Relaxed structures: Mo3Ge

In Mo3Ge, one Ge atom in 8 was replaced by Ni or Zn. All runs used one cell of 32 atoms, in which the atoms and the lattice relaxed.

Ni substituting for Ge in Mo3Ge (Pm-3n), 1 in 8, relaxed in r2SCAN:
{"group": "Im-3", "cell": {"a": 9.85}, "sites": [["Ge", "6b", 0, 0, 0.5], ["Ge", "8c", 0.25, 0.25, 0.25], ["Mo", "24g", 0, 0.1245, 0.247], ["Mo", "24g", 0, 0.3749, 0.2492], ["Ni", "2a", 0, 0, 0]]}

Ni substituting for Ge in Mo3Ge (Pm-3n), 1 in 8, relaxed in PBEsol:
{"group": "Im-3", "cell": {"a": 9.797}, "sites": [["Ge", "6b", 0, 0, 0.5], ["Ge", "8c", 0.25, 0.25, 0.25], ["Mo", "24g", 0, 0.1246, 0.2469], ["Mo", "24g", 0, 0.3749, 0.2492], ["Ni", "2a", 0, 0, 0]]}

Ni substituting for Ge in Mo3Ge (Pm-3n), 1 in 8, relaxed in HSE06:
{"group": "Im-3", "cell": {"a": 9.8}, "sites": [["Ge", "6b", 0, 0, 0.5], ["Ge", "8c", 0.25, 0.25, 0.25], ["Mo", "24g", 0, 0.1245, 0.2468], ["Mo", "24g", 0, 0.3749, 0.2492], ["Ni", "2a", 0, 0, 0]]}

Zn substituting for Ge in Mo3Ge (Pm-3n), 1 in 8, relaxed in r2SCAN:
{"group": "Im-3", "cell": {"a": 9.865}, "sites": [["Ge", "6b", 0, 0, 0.5], ["Ge", "8c", 0.25, 0.25, 0.25], ["Mo", "24g", 0, 0.1249, 0.2496], ["Mo", "24g", 0, 0.3748, 0.2497], ["Zn", "2a", 0, 0, 0]]}

Zn substituting for Ge in Mo3Ge (Pm-3n), 1 in 8, relaxed in PBEsol:
{"group": "Im-3", "cell": {"a": 9.812}, "sites": [["Ge", "6b", 0, 0, 0.5], ["Ge", "8c", 0.25, 0.25, 0.25], ["Mo", "24g", 0, 0.1249, 0.2496], ["Mo", "24g", 0, 0.3748, 0.2497], ["Zn", "2a", 0, 0, 0]]}

Zn substituting for Ge in Mo3Ge (Pm-3n), 1 in 8, relaxed in HISS:
{"group": "Im-3", "cell": {"a": 9.78}, "sites": [["Ge", "6b", 0, 0, 0.5], ["Ge", "8c", 0.25, 0.25, 0.25], ["Mo", "24g", 0, 0.125, 0.2499], ["Mo", "24g", 0, 0.3748, 0.2498], ["Zn", "2a", 0, 0, 0]]}

Zn substituting for Ge in Mo3Ge (Pm-3n), 1 in 8, relaxed in HSE06:
{"group": "Im-3", "cell": {"a": 9.816}, "sites": [["Ge", "6b", 0, 0, 0.5], ["Ge", "8c", 0.25, 0.25, 0.25], ["Mo", "24g", 0, 0.125, 0.2498], ["Mo", "24g", 0, 0.3748, 0.2497], ["Zn", "2a", 0, 0, 0]]}
